Relaxed structures: HfSnGe4Si2O16

Shear strain was applied to HfSnGe4Si2O16 between [001] and [010]. The strain is the decrease of the right angle between them, in hundredths of a radian. Indices refer to the conventional cell of the ordered crystal (C2/m). Only the atoms relaxed in the strained cells.

HfSnGe4Si2O16 (C2/m), +1.5% shear strain between [001] and [010], relaxed in PBEsol (VASP):
{"group": "P-1", "cell": {"a": 5.295, "b": 5.327, "c": 9.427, "alpha": 99.73, "beta": 99.01, "gamma": 113.38}, "sites": [["Ge", "2i", 0.1367, 0.1369, 0.2693], ["Ge", "2i", 0.3659, 0.3659, 0.7308], ["Hf", "1d", 0.5, 0, 0], ["O", "2i", 0.0665, 0.2558, 0.8262], ["O", "2i", 0.0869, 0.8065, 0.8898], ["O", "2i", 0.1349, 0.4529, 0.5888], ["O", "2i", 0.1704, 0.965, 0.6368], ["O", "2i", 0.3291, 0.5362, 0.3641], ["O", "2i", 0.3652, 0.0472, 0.4113], ["O", "2i", 0.4163, 0.6967, 0.1105], ["O", "2i", 0.4342, 0.244, 0.1742], ["Si", "2i", 0.2498, 0.7503, 0.5001], ["Sn", "1c", 0, 0.5, 0]]}

HfSnGe4Si2O16 (C2/m), +3% shear strain between [001] and [010], relaxed in PBEsol (VASP):
{"group": "P-1", "cell": {"a": 5.279, "b": 5.343, "c": 9.39, "alpha": 99.43, "beta": 98.56, "gamma": 113.38}, "sites": [["Ge", "2i", 0.1377, 0.1378, 0.2693], ["Ge", "2i", 0.3649, 0.3651, 0.7309], ["Hf", "1d", 0.5, 0, 0], ["O", "2i", 0.0646, 0.2539, 0.8263], ["O", "2i", 0.0872, 0.8069, 0.89], ["O", "2i", 0.1343, 0.4525, 0.5889], ["O", "2i", 0.1696, 0.9642, 0.6367], ["O", "2i", 0.3299, 0.5369, 0.3642], ["O", "2i", 0.3658, 0.0477, 0.4112], ["O", "2i", 0.4162, 0.6966, 0.1107], ["O", "2i", 0.4363, 0.2461, 0.1741], ["Si", "2i", 0.2498, 0.7503, 0.5001], ["Sn", "1c", 0, 0.5, 0]]}

HfSnGe4Si2O16 (C2/m), +4.5% shear strain between [001] and [010], relaxed in PBEsol (VASP):
{"group": "P-1", "cell": {"a": 5.263, "b": 5.359, "c": 9.353, "alpha": 99.13, "beta": 98.12, "gamma": 113.37}, "sites": [["Ge", "2i", 0.1387, 0.1388, 0.2693], ["Ge", "2i", 0.3638, 0.3643, 0.7309], ["Hf", "1d", 0.5, 0, 0], ["O", "2i", 0.0626, 0.2519, 0.8264], ["O", "2i", 0.0874, 0.8072, 0.8901], ["O", "2i", 0.1336, 0.4522, 0.5891], ["O", "2i", 0.1686, 0.9634, 0.6365], ["O", "2i", 0.3309, 0.5375, 0.3644], ["O", "2i", 0.3664, 0.048, 0.4111], ["O", "2i", 0.416, 0.6964, 0.1108], ["O", "2i", 0.4384, 0.2481, 0.174], ["Si", "2i", 0.2498, 0.7503, 0.5001], ["Sn", "1c", 0, 0.5, 0]]}
